Orthorhombic InYO2 from first principles

InYO2 was modelled from InBiS2 (P2) by replacing Bi by Y, then replacing S by O.

How was it computed?
We optimised the atoms and lattice with plane-wave r2SCAN in VASP, keeping the symmetry. We then ran the hybrid HSE06 (VASP) on the result. For comparison we relaxed it with PBEsol (VASP) and the machine-learned potential SevenNet-0.

Computing times, on virtual CPUs of a shared Intel Xeon server
Method | k-points | One run
r2SCAN (VASP) | 7×12×7 | not given
r2SCAN (GPAW) | 7×12×7 | 8.5 min on 8 CPUs
PBEsol (VASP) | 7×12×7 | not given
HSE06 (VASP) | 6×10×6 | not given
SevenNet-0 | n/a | under 1 s on 1 CPU
One run is the wall time to compute the 8-atom cell from scratch, at fixed geometry with those k-points, plus any analysis of its bands, orbitals and charges, which differs between methods. HSE06 (VASP) takes its exact exchange from every second k-point along each axis.

An atom moved by 0.8 Å as the cell relaxed, so its bonds may not be those that it was built with. A machine-learned potential finds that this structure, once disturbed, distorts and gains at least 329 meV per atom. HSE06 tends to make a metal's bands too wide and its moments too large, so a GGA is often nearer to measurement. The density of states is a broadened average over interpolated bands, and can be 20% or more from the value at the Fermi level itself.

Where are the atoms?
data_InYO2
_symmetry_space_group_name_H-M 'Pmmm'
_symmetry_Int_Tables_number 47
_cell_length_a 2.988
_cell_length_b 3.021
_cell_length_c 6.434
_cell_angle_alpha 90
_cell_angle_beta 90
_cell_angle_gamma 90
loop_
_atom_site_label
_atom_site_fract_x
_atom_site_fract_y
_atom_site_fract_z
O1 0 0.5 0.3138
In1 0 0 0
Y1 0.5 0 0.5

What does the calculation predict?
Method | Formation energy (eV/atom) | Volume per atom (Å³) | Density of states within 0.4 eV of E_F (states/eV per atom)
r2SCAN | −2.257 | 14.52 | 0.10
HSE06 | n/a | n/a | 0.06
PBEsol | −2.110 | 14.24 | 0.17
SevenNet-0 | −2.065 | 14.69 | n/a

It has no band gap in r2SCAN, and the states at the Fermi level are mainly Y d and In p. It has none in HSE06 either.

What is known of its stability?
At 0 K, SevenNet-0 finds it unstable against strain.